Relaxed structures: Al2Te3

Hydrostatic pressure was applied to Al2Te3. The atoms and the lattice relaxed at each pressure.

Al2Te3 (Cc), relaxed in r2SCAN+D3(BJ):
{"group": "Cc", "cell": {"a": 7.261, "b": 12.721, "c": 7.235, "beta": 108.63}, "sites": [["Al", "4a", 0.4697, 0.249, 0.9975], ["Al", "4a", 0.4995, 0.4144, 0.4999], ["Te", "4a", 0.3346, 0.4218, 0.1145], ["Te", "4a", 0.3577, 0.2409, 0.6102], ["Te", "4a", 0.3687, 0.0827, 0.1382]]}

Al2Te3 (Cc), at 0.5 GPa, relaxed in r2SCAN:
{"group": "Cc", "cell": {"a": 7.281, "b": 12.773, "c": 7.252, "beta": 108.59}, "sites": [["Al", "4a", 0.4695, 0.2492, 0.9975], ["Al", "4a", 0.4996, 0.4144, 0.4999], ["Te", "4a", 0.3359, 0.4218, 0.1148], ["Te", "4a", 0.3572, 0.2417, 0.6105], ["Te", "4a", 0.368, 0.0835, 0.1376]]}

Al2Te3 (Cc), at 0.5 GPa, relaxed in PBEsol:
{"group": "Cc", "cell": {"a": 7.178, "b": 12.537, "c": 7.169, "beta": 108.78}, "sites": [["Al", "4a", 0.4699, 0.2494, 0.9968], ["Al", "4a", 0.4997, 0.4132, 0.4998], ["Te", "4a", 0.3254, 0.4228, 0.1117], ["Te", "4a", 0.3613, 0.2345, 0.607], ["Te", "4a", 0.3739, 0.0803, 0.1449]]}

Al2Te3 (Cc), at 1 GPa, relaxed in r2SCAN:
{"group": "Cc", "cell": {"a": 7.246, "b": 12.688, "c": 7.221, "beta": 108.64}, "sites": [["Al", "4a", 0.4698, 0.2488, 0.9976], ["Al", "4a", 0.4995, 0.4144, 0.4999], ["Te", "4a", 0.3337, 0.4217, 0.1142], ["Te", "4a", 0.3581, 0.2403, 0.6099], ["Te", "4a", 0.3691, 0.0822, 0.1387]]}

Al2Te3 (Cc), at 1 GPa, relaxed in PBEsol:
{"group": "Cc", "cell": {"a": 7.144, "b": 12.457, "c": 7.138, "beta": 108.83}, "sites": [["Al", "4a", 0.4701, 0.2491, 0.9968], ["Al", "4a", 0.4997, 0.413, 0.4999], ["Te", "4a", 0.3234, 0.4228, 0.1111], ["Te", "4a", 0.362, 0.233, 0.6063], ["Te", "4a", 0.375, 0.0791, 0.1462]]}

Al2Te3 (Cc), at 1.5 GPa, relaxed in r2SCAN:
{"group": "Cc", "cell": {"a": 7.213, "b": 12.61, "c": 7.192, "beta": 108.69}, "sites": [["Al", "4a", 0.47, 0.2485, 0.9976], ["Al", "4a", 0.4995, 0.4143, 0.5], ["Te", "4a", 0.3317, 0.4216, 0.1136], ["Te", "4a", 0.3588, 0.239, 0.6094], ["Te", "4a", 0.3702, 0.081, 0.1397]]}

Al2Te3 (Cc), at 1.5 GPa, relaxed in PBEsol:
{"group": "Cc", "cell": {"a": 7.114, "b": 12.387, "c": 7.108, "beta": 108.85}, "sites": [["Al", "4a", 0.4703, 0.2489, 0.9967], ["Al", "4a", 0.4997, 0.4127, 0.4999], ["Te", "4a", 0.3216, 0.4228, 0.1106], ["Te", "4a", 0.3626, 0.2317, 0.6057], ["Te", "4a", 0.376, 0.0782, 0.1474]]}

Al2Te3 (Cc), at 2 GPa, relaxed in r2SCAN:
{"group": "Cc", "cell": {"a": 7.183, "b": 12.542, "c": 7.165, "beta": 108.73}, "sites": [["Al", "4a", 0.4702, 0.2482, 0.9976], ["Al", "4a", 0.4994, 0.4142, 0.5], ["Te", "4a", 0.33, 0.4215, 0.1131], ["Te", "4a", 0.3595, 0.2379, 0.6088], ["Te", "4a", 0.3711, 0.08, 0.1408]]}

Al2Te3 (Cc), at 2 GPa, relaxed in PBEsol:
{"group": "Cc", "cell": {"a": 7.085, "b": 12.321, "c": 7.08, "beta": 108.88}, "sites": [["Al", "4a", 0.4703, 0.2487, 0.9966], ["Al", "4a", 0.4998, 0.4126, 0.4999], ["Te", "4a", 0.32, 0.4228, 0.1101], ["Te", "4a", 0.3631, 0.2306, 0.6051], ["Te", "4a", 0.377, 0.0773, 0.1486]]}

Al2Te3 (Cc), at 2 GPa, relaxed in r2SCAN+D3(BJ):
{"group": "Cc", "cell": {"a": 7.136, "b": 12.432, "c": 7.12, "beta": 108.78}, "sites": [["Al", "4a", 0.4704, 0.2478, 0.9975], ["Al", "4a", 0.4994, 0.414, 0.5], ["Te", "4a", 0.3273, 0.4215, 0.1123], ["Te", "4a", 0.3604, 0.2361, 0.6079], ["Te", "4a", 0.3726, 0.0785, 0.1426]]}
